Relaxed structures: PdAl

In PdAl, one Pd atom in 16 was replaced by Mg, Ge or As. All runs used one cell of 32 atoms, in which the atoms and the lattice relaxed.

PdAl (P213), relaxed in N12 (VASP):
{"group": "P2_13", "cell": {"a": 4.863}, "sites": [["Al", "4a", 0.1564, 0.6564, 0.8436], ["Pd", "4a", 0.1434, 0.8566, 0.3566]]}

Mg substituting for Pd in PdAl (P213), 1 in 16, relaxed in r2SCAN (our DFT code):
{"group": "R3", "cell": {"a": 13.784, "c": 8.511}, "sites": [["Al", "3a", 0, 0, 0.5845], ["Al", "9b", 0.0031, 0.5007, 0.5924], ["Al", "9b", 0.0177, 0.3828, 0.1362], ["Al", "9b", 0.0202, 0.879, 0.1505], ["Al", "9b", 0.0306, 0.8134, 0.4701], ["Al", "9b", 0.1817, 0.7234, 0.4603], ["Mg", "3a", 0, 0, 0.9009], ["Pd", "9b", 0.0489, 0.699, 0.698], ["Pd", "9b", 0.0498, 0.1974, 0.7029], ["Pd", "9b", 0.1356, 0.0157, 0.3683], ["Pd", "9b", 0.159, 0.4567, 0.6975], ["Pd", "9b", 0.1641, 0.3335, 0.2287]]}

Mg substituting for Pd in PdAl (P213), 1 in 16, relaxed in PBEsol (our DFT code):
{"group": "R3", "cell": {"a": 13.748, "c": 8.484}, "sites": [["Al", "3a", 0, 0, 0.5844], ["Al", "9b", 0.0032, 0.5008, 0.5922], ["Al", "9b", 0.0179, 0.3829, 0.1363], ["Al", "9b", 0.0203, 0.8793, 0.1503], ["Al", "9b", 0.0305, 0.8132, 0.4701], ["Al", "9b", 0.1818, 0.7232, 0.4605], ["Mg", "3a", 0, 0, 0.9009], ["Pd", "9b", 0.0489, 0.6992, 0.6981], ["Pd", "9b", 0.0497, 0.1976, 0.7027], ["Pd", "9b", 0.1356, 0.0155, 0.3683], ["Pd", "9b", 0.1588, 0.4565, 0.6977], ["Pd", "9b", 0.1642, 0.3335, 0.2286]]}

Mg substituting for Pd in PdAl (P213), 1 in 16, relaxed in N12 (VASP):
{"group": "R3", "cell": {"a": 13.78, "c": 8.498}, "sites": [["Al", "3a", 0, 0, 0.5836], ["Al", "9b", 0.0037, 0.5018, 0.5911], ["Al", "9b", 0.018, 0.3828, 0.1361], ["Al", "9b", 0.0197, 0.8784, 0.1518], ["Al", "9b", 0.0304, 0.8128, 0.4693], ["Al", "9b", 0.1826, 0.7253, 0.4612], ["Mg", "3a", 0, 0, 0.9021], ["Pd", "9b", 0, 0.4974, 0.8919], ["Pd", "9b", 0.0481, 0.7011, 0.699], ["Pd", "9b", 0.0493, 0.1976, 0.7035], ["Pd", "9b", 0.1354, 0.0145, 0.3698], ["Pd", "9b", 0.1607, 0.4582, 0.6978]]}

Mg substituting for Pd in PdAl (P213), 1 in 16, relaxed in HSE06 (our DFT code):
{"group": "R3", "cell": {"a": 13.784, "c": 8.511}, "sites": [["Al", "3a", 0, 0, 0.5834], ["Al", "9b", 0.0033, 0.5008, 0.5914], ["Al", "9b", 0.0184, 0.3831, 0.1363], ["Al", "9b", 0.0206, 0.879, 0.151], ["Al", "9b", 0.0301, 0.8129, 0.4709], ["Al", "9b", 0.182, 0.7238, 0.4605], ["Mg", "3a", 0, 0, 0.9008], ["Pd", "9b", 0.0483, 0.6993, 0.6983], ["Pd", "9b", 0.0494, 0.1978, 0.7032], ["Pd", "9b", 0.1352, 0.0149, 0.3684], ["Pd", "9b", 0.1598, 0.457, 0.6976], ["Pd", "9b", 0.1641, 0.3335, 0.2275]]}

Ge substituting for Pd in PdAl (P213), 1 in 16, relaxed in r2SCAN (our DFT code):
{"group": "R3", "cell": {"a": 13.819, "c": 8.447}, "sites": [["Al", "3a", 0, 0, 0.5881], ["Al", "9b", 0.0004, 0.4995, 0.5933], ["Al", "9b", 0.0183, 0.3834, 0.1353], ["Al", "9b", 0.0193, 0.8779, 0.1474], ["Al", "9b", 0.0302, 0.8133, 0.4693], ["Al", "9b", 0.1824, 0.7223, 0.4634], ["Ge", "3a", 0, 0, 0.9025], ["Pd", "9b", 0.0498, 0.6994, 0.6981], ["Pd", "9b", 0.0505, 0.1991, 0.7001], ["Pd", "9b", 0.1341, 0.0153, 0.3666], ["Pd", "9b", 0.1544, 0.4544, 0.6986], ["Pd", "9b", 0.1652, 0.3342, 0.231]]}

Ge substituting for Pd in PdAl (P213), 1 in 16, relaxed in PBEsol (our DFT code):
{"group": "R3", "cell": {"a": 13.781, "c": 8.425}, "sites": [["Al", "3a", 0, 0, 0.5872], ["Al", "9b", 0.0011, 0.4999, 0.5932], ["Al", "9b", 0.0185, 0.3837, 0.1357], ["Al", "9b", 0.0197, 0.8785, 0.147], ["Al", "9b", 0.0303, 0.8132, 0.4693], ["Al", "9b", 0.1824, 0.7222, 0.4635], ["Ge", "3a", 0, 0, 0.9011], ["Pd", "9b", 0.0498, 0.6994, 0.6982], ["Pd", "9b", 0.0501, 0.1989, 0.7006], ["Pd", "9b", 0.1344, 0.0154, 0.3665], ["Pd", "9b", 0.1546, 0.4539, 0.6992], ["Pd", "9b", 0.1652, 0.3343, 0.2307]]}

Ge substituting for Pd in PdAl (P213), 1 in 16, relaxed in N12 (VASP):
{"group": "R3", "cell": {"a": 13.81, "c": 8.427}, "sites": [["Al", "3a", 0, 0, 0.5873], ["Al", "9b", 0.0004, 0.5001, 0.5919], ["Al", "9b", 0.0184, 0.3839, 0.1354], ["Al", "9b", 0.0189, 0.8782, 0.149], ["Al", "9b", 0.0297, 0.8127, 0.47], ["Al", "9b", 0.1825, 0.7243, 0.4634], ["Ge", "3a", 0, 0, 0.9], ["Pd", "9b", 0.0498, 0.7004, 0.6995], ["Pd", "9b", 0.0504, 0.1993, 0.7012], ["Pd", "9b", 0.134, 0.0143, 0.3682], ["Pd", "9b", 0.1564, 0.4563, 0.6979], ["Pd", "9b", 0.1645, 0.3338, 0.2278]]}

Ge substituting for Pd in PdAl (P213), 1 in 16, relaxed in HSE06 (our DFT code):
{"group": "R3", "cell": {"a": 13.818, "c": 8.449}, "sites": [["Al", "3a", 0, 0, 0.5858], ["Al", "9b", 0.0004, 0.4995, 0.5926], ["Al", "9b", 0.0189, 0.3838, 0.1356], ["Al", "9b", 0.0197, 0.8782, 0.1479], ["Al", "9b", 0.0297, 0.813, 0.47], ["Al", "9b", 0.1821, 0.723, 0.4637], ["Ge", "3a", 0, 0, 0.9003], ["Pd", "9b", 0.0496, 0.6996, 0.6985], ["Pd", "9b", 0.05, 0.1989, 0.701], ["Pd", "9b", 0.1339, 0.0147, 0.3668], ["Pd", "9b", 0.1554, 0.455, 0.6985], ["Pd", "9b", 0.1651, 0.3342, 0.23]]}

As substituting for Pd in PdAl (P213), 1 in 16, relaxed in r2SCAN (our DFT code):
{"group": "R3", "cell": {"a": 13.841, "c": 8.454}, "sites": [["Al", "3a", 0, 0, 0.5883], ["Al", "9b", 0.0011, 0.4999, 0.5934], ["Al", "9b", 0.0181, 0.3834, 0.1349], ["Al", "9b", 0.0189, 0.8765, 0.1483], ["Al", "9b", 0.0299, 0.8132, 0.4691], ["Al", "9b", 0.1827, 0.7227, 0.4643], ["As", "3a", 0, 0, 0.9032], ["Pd", "9b", 0.0498, 0.6997, 0.6983], ["Pd", "9b", 0.051, 0.2004, 0.6975], ["Pd", "9b", 0.134, 0.0152, 0.3661], ["Pd", "9b", 0.1527, 0.4528, 0.6996], ["Pd", "9b", 0.1655, 0.3346, 0.2314]]}

As substituting for Pd in PdAl (P213), 1 in 16, relaxed in PBEsol (our DFT code):
{"group": "R3", "cell": {"a": 13.798, "c": 8.435}, "sites": [["Al", "3a", 0, 0, 0.5873], ["Al", "9b", 0.0016, 0.5002, 0.5932], ["Al", "9b", 0.0182, 0.3836, 0.1352], ["Al", "9b", 0.0193, 0.8774, 0.148], ["Al", "9b", 0.03, 0.8129, 0.4691], ["Al", "9b", 0.1827, 0.7227, 0.4643], ["As", "3a", 0, 0, 0.9022], ["Pd", "9b", 0.0498, 0.6998, 0.6986], ["Pd", "9b", 0.0508, 0.2001, 0.6982], ["Pd", "9b", 0.1343, 0.0152, 0.3664], ["Pd", "9b", 0.1533, 0.4529, 0.6997], ["Pd", "9b", 0.1654, 0.3345, 0.2308]]}

As substituting for Pd in PdAl (P213), 1 in 16, relaxed in N12 (VASP):
{"group": "R3", "cell": {"a": 13.822, "c": 8.441}, "sites": [["Al", "3a", 0, 0, 0.5872], ["Al", "9b", 0.0012, 0.5005, 0.5922], ["Al", "9b", 0.0185, 0.3843, 0.1354], ["Al", "9b", 0.0187, 0.877, 0.1494], ["Al", "9b", 0.03, 0.8126, 0.469], ["Al", "9b", 0.1829, 0.7249, 0.4654], ["As", "3a", 0, 0, 0.8977], ["Pd", "9b", 0.0496, 0.7014, 0.6996], ["Pd", "9b", 0.0505, 0.2004, 0.6993], ["Pd", "9b", 0.1339, 0.0143, 0.3677], ["Pd", "9b", 0.1546, 0.4546, 0.6993], ["Pd", "9b", 0.1652, 0.3343, 0.2278]]}

As substituting for Pd in PdAl (P213), 1 in 16, relaxed in HSE06 (our DFT code):
{"group": "R3", "cell": {"a": 13.844, "c": 8.451}, "sites": [["Al", "3a", 0, 0, 0.585], ["Al", "9b", 0.0011, 0.4998, 0.5928], ["Al", "9b", 0.0188, 0.384, 0.1356], ["Al", "9b", 0.0193, 0.8769, 0.1482], ["Al", "9b", 0.0294, 0.8128, 0.4699], ["Al", "9b", 0.1822, 0.7234, 0.4653], ["As", "3a", 0, 0, 0.8981], ["Pd", "9b", 0.0496, 0.6999, 0.6989], ["Pd", "9b", 0.0503, 0.2, 0.6988], ["Pd", "9b", 0.1337, 0.0145, 0.366], ["Pd", "9b", 0.1534, 0.453, 0.6998], ["Pd", "9b", 0.1656, 0.3346, 0.2305]]}
